Relaxed structures: PNO

In PNO, one P atom in 12 was replaced by Si, As or Sb. All runs used one cell of 36 atoms, in which the atoms and the lattice relaxed.

PNO (I212121), relaxed in PBE0:
{"group": "I2_12_12_1", "cell": {"a": 4.488, "b": 4.818, "c": 7.019}, "sites": [["N", "4a", 0.1359, 0.5, 0.75], ["O", "4b", 0.25, 0.132, 0], ["P", "4c", 0, 0.25, 0.8611]]}

Si substituting for P in PNO (I212121), 1 in 12, spin-polarized, relaxed in HSE06:
36
Lattice="-2.2575 7.2362 -3.5547 2.2562 7.2377 3.5585 4.5196 -0.0023 -7.1169" pbc="T T T"
N 2.837 4.828 -8.873
N 1.712 7.28 -8.941
N 2.865 9.688 -8.774
P 2.252 8.432 -8.048
O 3.342 3.024 -7.18
O 3.354 7.829 -7.071
O 1.106 8.971 -7.11
Si 4.52 3.64 -6.22
P 4.488 8.447 -6.134
P 4.549 13.269 -6.125
N 3.864 9.67 -5.401
N 0.588 7.225 -5.343
N 5.102 7.256 -5.326
N 3.918 4.844 -5.246
P 4.494 10.831 -4.557
P 0.025 6.009 -4.545
P 4.527 6.077 -4.486
O 1.176 5.484 -3.58
O 1.134 10.302 -3.572
O 3.374 11.386 -3.561
O 5.663 5.507 -3.543
O -1.093 6.56 -3.546
O 3.417 6.66 -3.504
P 2.235 1.198 -2.56
P 2.286 6.028 -2.569
P 2.254 10.833 -2.578
N 1.67 2.417 -1.781
N 2.925 4.8 -1.85
N 2.828 9.614 -1.788
N 1.681 12.037 -1.763
N 1.65 7.191 -1.743
P 2.281 3.64 -1.016
P 2.234 8.421 -0.98
O 1.182 4.22 -0.079
O 3.358 7.888 0.022
O 1.09 8.977 -0.016

Si substituting for P in PNO (I212121), 1 in 12, spin-polarized, relaxed in PBEsol:
36
Lattice="-2.2456 7.2142 -3.5587 2.2465 7.2148 3.5593 4.4977 -0.0001 -7.1216" pbc="T T T"
N 2.865 4.809 -8.882
N 1.655 7.242 -8.933
N 2.904 9.626 -8.811
P 2.253 8.411 -8.068
O 3.329 2.976 -7.178
O 3.34 7.763 -7.072
O 1.108 8.988 -7.117
Si 4.501 3.627 -6.202
P 4.465 8.425 -6.141
P 4.523 13.223 -6.133
N 3.81 9.646 -5.405
N 3.853 4.862 -5.282
N 0.626 7.207 -5.346
N 5.121 7.248 -5.32
P 0.023 5.995 -4.551
P 4.48 10.797 -4.555
P 4.497 6.056 -4.501
O 1.168 5.428 -3.581
O 5.633 5.445 -3.553
O 1.129 10.232 -3.576
O 3.361 11.395 -3.564
O -1.091 6.585 -3.549
O 3.403 6.681 -3.501
P 2.232 1.198 -2.563
P 2.276 6.01 -2.57
P 2.243 10.803 -2.579
N 2.945 4.783 -1.853
N 1.623 2.411 -1.783
N 2.854 9.587 -1.791
N 1.633 12.004 -1.767
N 1.605 7.167 -1.743
P 2.263 3.631 -1.013
P 2.227 8.396 -0.983
O 1.173 4.247 -0.074
O 3.348 7.824 0.017
O 1.089 8.993 -0.017

Si substituting for P in PNO (I212121), 1 in 12, spin-polarized, relaxed in r2SCAN:
36
Lattice="-2.2342 7.1726 -3.5541 2.2329 7.173 3.5558 4.4721 -0.0012 -7.1131" pbc="T T T"
N 2.849 4.78 -8.875
N 1.647 7.204 -8.926
N 2.877 9.582 -8.79
P 2.232 8.357 -8.052
O 3.308 2.963 -7.174
O 3.322 7.723 -7.069
O 1.1 8.93 -7.107
Si 4.474 3.604 -6.208
P 4.439 8.374 -6.132
P 4.498 13.147 -6.124
N 3.784 9.585 -5.397
N 3.836 4.816 -5.26
N 0.623 7.165 -5.338
N 5.089 7.197 -5.321
P 4.449 10.734 -4.555
P 0.022 5.96 -4.544
P 4.476 6.022 -4.49
O 1.159 5.401 -3.574
O 1.122 10.176 -3.571
O 3.34 11.325 -3.56
O 5.6 5.419 -3.545
O -1.087 6.543 -3.546
O 3.38 6.635 -3.502
P 2.216 1.19 -2.558
P 2.261 5.976 -2.566
P 2.23 10.74 -2.575
N 1.614 2.397 -1.781
N 2.93 4.759 -1.847
N 2.839 9.533 -1.786
N 1.622 11.935 -1.765
N 1.595 7.13 -1.743
P 2.254 3.61 -1.013
P 2.214 8.349 -0.981
O 1.168 4.217 -0.076
O 3.328 7.782 0.018
O 1.083 8.936 -0.013

As substituting for P in PNO (I212121), 1 in 12, relaxed in PBEsol:
36
Lattice="-2.2487 7.2261 -3.5338 2.2486 7.2258 3.5333 4.4963 0.0002 -7.0665" pbc="T T T"
N 2.869 4.768 -8.858
N 1.61 7.183 -8.821
N 3.022 9.541 -8.776
P 2.268 8.365 -8.027
O 3.303 2.898 -7.136
O 1.136 9.003 -7.085
O 3.371 7.744 -7.039
P 4.478 8.418 -6.086
P 4.496 13.215 -6.089
As 4.494 3.609 -6.045
N 3.782 9.621 -5.352
N 0.624 7.249 -5.284
N 5.152 7.253 -5.271
N 3.72 4.902 -5.237
P 0.009 6.031 -4.509
P 4.48 6.072 -4.485
P 4.457 10.797 -4.549
O 5.611 5.423 -3.548
O 1.147 5.453 -3.534
O -1.122 6.602 -3.52
O 3.383 6.709 -3.5
O 1.132 10.26 -3.546
O 3.367 11.423 -3.547
P 2.249 10.843 -2.554
P 2.25 1.221 -2.55
P 2.267 6.05 -2.548
N 1.64 2.45 -1.79
N 2.95 4.836 -1.817
N 2.866 9.635 -1.763
N 1.633 12.052 -1.765
N 1.605 7.219 -1.736
P 2.288 3.654 -1.015
P 2.235 8.436 -0.969
O 1.187 4.32 -0.071
O 3.362 7.855 0.017
O 1.1 9.027 0.002
